Relaxed structures: PbSiC2

Biaxial strain was applied to PbSiC2 in the (0001) plane. Positive strain is tensile. Indices refer to the conventional cell of the ordered crystal (P3m1). The atoms and the rest of the lattice relaxed, so that the only stress is the imposed one.

PbSiC2 (P3m1), -1% biaxial strain in the (0001) plane, relaxed in PBE (VASP):
{"group": "P3m1", "cell": {"a": 3.373, "c": 5.725}, "sites": [["C", "1a", 0, 0, 0.3301], ["C", "1c", "2/3", "1/3", 0.9095], ["Pb", "1c", "2/3", "1/3", 0.5036], ["Si", "1a", 0, 0, 0.0068]]}

PbSiC2 (P3m1), -2% biaxial strain in the (0001) plane, relaxed in PBE (VASP):
{"group": "P3m1", "cell": {"a": 3.339, "c": 5.742}, "sites": [["C", "1a", 0, 0, 0.3287], ["C", "1c", "2/3", "1/3", 0.9093], ["Pb", "1c", "2/3", "1/3", 0.5051], ["Si", "1a", 0, 0, 0.0069]]}

PbSiC2 (P3m1), -3% biaxial strain in the (0001) plane, relaxed in PBE (VASP):
{"group": "P3m1", "cell": {"a": 3.304, "c": 5.759}, "sites": [["C", "1a", 0, 0, 0.3273], ["C", "1c", "2/3", "1/3", 0.909], ["Pb", "1c", "2/3", "1/3", 0.5066], ["Si", "1a", 0, 0, 0.0071]]}

PbSiC2 (P3m1), -3% biaxial strain in the (0001) plane, other dimensions held, relaxed in PBE (VASP):
{"group": "P3m1", "cell": {"a": 3.304, "c": 5.71}, "sites": [["C", "1a", 0, 0, 0.3281], ["C", "1c", "2/3", "1/3", 0.9089], ["Pb", "1c", "2/3", "1/3", 0.5065], ["Si", "1a", 0, 0, 0.0066]]}
